Relaxed structures: CaAgPO4

In CaAgPO4, every Ca atom was replaced by Sr, Cd or Ba. Each began in the structure of CaAgPO4, and the atoms and the lattice relaxed within its symmetry.

CaAgPO4 (I-4), relaxed in r2SCAN:
{"group": "I-4", "cell": {"a": 5.468, "c": 7.736}, "sites": [["Ag", "2a", 0, 0, 0], ["Ca", "2b", 0, 0, 0.5], ["O", "8g", 0.1552, 0.3255, 0.6377], ["P", "2d", 0, 0.5, 0.75]]}

CaAgPO4 (I-4), relaxed in r2SCAN+D3(BJ):
{"group": "I-4", "cell": {"a": 5.47, "c": 7.612}, "sites": [["Ag", "2a", 0, 0, 0], ["Ca", "2b", 0, 0, 0.5], ["O", "8g", 0.1561, 0.326, 0.6365], ["P", "2d", 0, 0.5, 0.75]]}

SrAgPO4 (I-4), relaxed in PBEsol:
{"group": "I-4", "cell": {"a": 5.613, "c": 7.73}, "sites": [["Ag", "2a", 0, 0, 0], ["O", "8g", 0.1563, 0.6687, 0.8618], ["P", "2d", 0, 0.5, 0.75], ["Sr", "2b", 0, 0, 0.5]]}

SrAgPO4 (I-4), relaxed in r2SCAN+D3(BJ):
{"group": "I-4", "cell": {"a": 5.709, "c": 7.427}, "sites": [["Ag", "2a", 0, 0, 0], ["O", "8g", 0.153, 0.6652, 0.8651], ["P", "2d", 0, 0.5, 0.75], ["Sr", "2b", 0, 0, 0.5]]}

CdAgPO4 (I-4), relaxed in PBEsol:
{"group": "I-4", "cell": {"a": 5.408, "c": 7.461}, "sites": [["Ag", "2a", 0, 0, 0], ["Cd", "2b", 0, 0, 0.5], ["O", "8g", 0.1563, 0.3188, 0.6346], ["P", "2d", 0, 0.5, 0.75]]}

CdAgPO4 (I-4), relaxed in r2SCAN+D3(BJ):
{"group": "I-4", "cell": {"a": 5.488, "c": 7.193}, "sites": [["Ag", "2a", 0, 0, 0], ["Cd", "2b", 0, 0, 0.5], ["O", "8g", 0.1522, 0.3217, 0.6314], ["P", "2d", 0, 0.5, 0.75]]}

BaAgPO4 (I-4), unstable to distortion according to a learned potential, relaxed in r2SCAN (doubtful: two programs disagree under PBEsol):
{"group": "I-4", "cell": {"a": 5.872, "c": 7.658}, "sites": [["Ag", "2a", 0, 0, 0], ["Ba", "2b", 0, 0, 0.5], ["O", "8g", 0.1341, 0.6734, 0.8617], ["P", "2d", 0, 0.5, 0.75]]}

BaAgPO4 (I-4), unstable to distortion according to a learned potential, relaxed in r2SCAN+D3(BJ):
{"group": "I-4", "cell": {"a": 5.901, "c": 7.43}, "sites": [["Ag", "2a", 0, 0, 0], ["Ba", "2b", 0, 0, 0.5], ["O", "8g", 0.1331, 0.6731, 0.8645], ["P", "2d", 0, 0.5, 0.75]]}

SrAgPO4 (I-4), held on the lattice of CaAgPO4, relaxed in r2SCAN:
{"group": "I-4", "cell": {"a": 5.468, "c": 7.737}, "sites": [["Ag", "2a", 0, 0, 0], ["O", "8g", 0.159, 0.6732, 0.8587], ["P", "2d", 0, 0.5, 0.75], ["Sr", "2b", 0, 0, 0.5]]}

SrAgPO4 (I-4), held on the lattice of CaAgPO4, relaxed in PBEsol:
{"group": "I-4", "cell": {"a": 5.406, "c": 7.801}, "sites": [["Ag", "2a", 0, 0, 0], ["O", "8g", 0.1613, 0.6769, 0.858], ["P", "2d", 0, 0.5, 0.75], ["Sr", "2b", 0, 0, 0.5]]}

SrAgPO4 (I-4), held on the lattice of CaAgPO4, relaxed in r2SCAN+D3(BJ):
{"group": "I-4", "cell": {"a": 5.47, "c": 7.611}, "sites": [["Ag", "2a", 0, 0, 0], ["O", "8g", 0.1589, 0.6737, 0.8597], ["P", "2d", 0, 0.5, 0.75], ["Sr", "2b", 0, 0, 0.5]]}
